Computed properties of Ti7Ni (I4/mmm)

This crystal was modelled from V7Ni (I4/mmm) by replacing V by Ti.

Structure relaxed by r2SCAN in the program VASP. Relaxed separately: PBEsol (VASP) and the machine-learned potential MACE-MPA-0.

Computing times, on virtual CPUs of a shared Intel Xeon server
Method | k-points | One run
r2SCAN (VASP) | 9×9×9 | 4.2 min on 8 CPUs
PBEsol (VASP) | 9×9×9 | 2.7 min on 2 CPUs
HSE06 (VASP) | 8×8×8 | 54 min on 16 CPUs
MACE-MPA-0 | n/a | under 1 s on 1 CPU
One run is the wall time to compute the 8-atom cell from scratch, at fixed geometry with those k-points, plus any analysis of its bands, orbitals and charges, which differs between methods. HSE06 (VASP) takes its exact exchange from every second k-point along each axis.

A machine-learned potential finds that this structure, once disturbed, distorts and gains at least 10 meV per atom. The properties listed below are for a state with no moment on Ni. Optical values are for the mean permittivity over polarisations, from direct transitions, broadened by 0.1 eV or more, and lack excitons, local fields and phonons. They have a k-mesh of their own (14×14×14), which can leave them a few per cent off. Free electrons have Gaussian fillings of 0.2 eV here, and an assumed damping of 0.1 eV. In tests on known metals, the reflectance of orange or red light was typically 5 points off, but up to 30 in coloured ones such as copper and gold. In tests on known crystals, the index and extinction at 193 nm were typically 0.1 off, and at times 0.6.

The crystal is tetragonal (I4/mmm). Its primitive cell in extended XYZ format, in Å:
8
Lattice="0 -4.4902 0 -4.4902 0 0 2.2451 -2.2451 -6.3819" pbc="T T T"
Ti 0 0 0
Ti -2.245 -2.245 -3.278
Ti 0 -4.49 -3.104
Ti -2.245 -4.49 -4.926
Ti 0 -2.245 -1.456
Ti 0 -2.245 -4.926
Ti -2.245 -4.49 -1.456
Ni -2.245 -2.245 0

Property | r2SCAN | PBEsol | MACE-MPA-0
Formation energy (eV/atom) | 0.013 | −0.018 | −0.036
Volume per atom (Å³) | 16.08 | 15.48 | 15.97
Reflectance at 589 nm (%) | 56.5 | 58.0 | n/a
Refractive index at 589 nm | 2.74 | 2.71 | n/a
Extinction coefficient at 193 nm | 1.79 | 1.82 | n/a
Bulk modulus (GPa) | n/a | n/a | 114

It has no band gap in r2SCAN, and the states at the Fermi level are mainly Ti d. It has none in HSE06 either. The force field MEAM disagrees on the bulk modulus, giving 76 GPa.

At 0 K, MACE-MPA-0 finds it unstable, with imaginary vibration in a supercell of 32 atoms (down to 46i cm⁻¹).